Relaxed structures: Nb6AlSiC4

One point defect at a time was put into Nb6AlSiC4: Al vacancy; Nb vacancy (site 1 of 3). The perfect cell has 48 atoms. Its lattice was held, and the atoms relaxed.

Nb6AlSiC4 (P-6m2), relaxed in PBE:
{"group": "P-6m2", "cell": {"a": 3.134, "c": 18.746}, "sites": [["Al", "1a", 0, 0, 0], ["C", "2h", "1/3", "2/3", 0.3262], ["C", "2i", "2/3", "1/3", 0.1853], ["Nb", "2g", 0, 0, 0.2552], ["Nb", "2h", "1/3", "2/3", 0.1202], ["Nb", "2i", "2/3", "1/3", 0.3932], ["Si", "1b", 0, 0, 0.5]]}

A neutral Al vacancy in Nb6AlSiC4 (P-6m2), 48-atom cell, relaxed in PBE:
{"group": "P-6m2", "cell": {"a": 6.267, "c": 18.746}, "sites": [["Al", "3j", 0.5026, 0.0052, 0], ["C", "2h", "1/3", "2/3", 0.3249], ["C", "2i", "2/3", "1/3", 0.1814], ["C", "6n", 0.167, 0.3339, 0.1832], ["C", "6n", 0.3335, 0.1667, 0.3249], ["Nb", "2g", 0, 0, 0.2533], ["Nb", "2h", "1/3", "2/3", 0.1192], ["Nb", "2i", "2/3", "1/3", 0.3923], ["Nb", "6n", 0.0001, 0.5, 0.2532], ["Nb", "6n", 0.1666, 0.3332, 0.3921], ["Nb", "6n", 0.3323, 0.1662, 0.1192], ["Si", "1b", 0, 0, 0.5], ["Si", "3k", 0.0011, 0.5006, 0.5]]}

A neutral Nb vacancy (site 1 of 3) in Nb6AlSiC4 (P-6m2), 48-atom cell, relaxed in PBE:
{"group": "P3m1", "cell": {"a": 6.267, "c": 18.746}, "sites": [["Al", "1a", 0, 0, 0.0033], ["Al", "3d", 0.0132, 0.5066, 0.0031], ["C", "1b", "1/3", "2/3", 0.3254], ["C", "1b", "1/3", "2/3", 0.6735], ["C", "1c", "2/3", "1/3", 0.1828], ["C", "1c", "2/3", "1/3", 0.8154], ["C", "3d", 0.165, 0.3301, 0.1842], ["C", "3d", 0.1663, 0.3325, 0.8152], ["C", "3d", 0.3328, 0.1664, 0.6736], ["C", "3d", 0.3345, 0.1672, 0.3258], ["Nb", "1a", 0, 0, 0.2607], ["Nb", "1a", 0, 0, 0.7445], ["Nb", "1b", "1/3", "2/3", 0.8801], ["Nb", "1c", "2/3", "1/3", 0.3882], ["Nb", "1c", "2/3", "1/3", 0.6073], ["Nb", "3d", 0.0003, 0.5002, 0.7453], ["Nb", "3d", 0.0029, 0.5015, 0.2531], ["Nb", "3d", 0.1667, 0.3334, 0.3916], ["Nb", "3d", 0.1668, 0.3335, 0.6058], ["Nb", "3d", 0.3264, 0.1632, 0.1239], ["Nb", "3d", 0.3332, 0.1666, 0.8799], ["Si", "1a", 0, 0, 0.4981], ["Si", "3d", 0.5022, 0.0044, 0.4986]]}
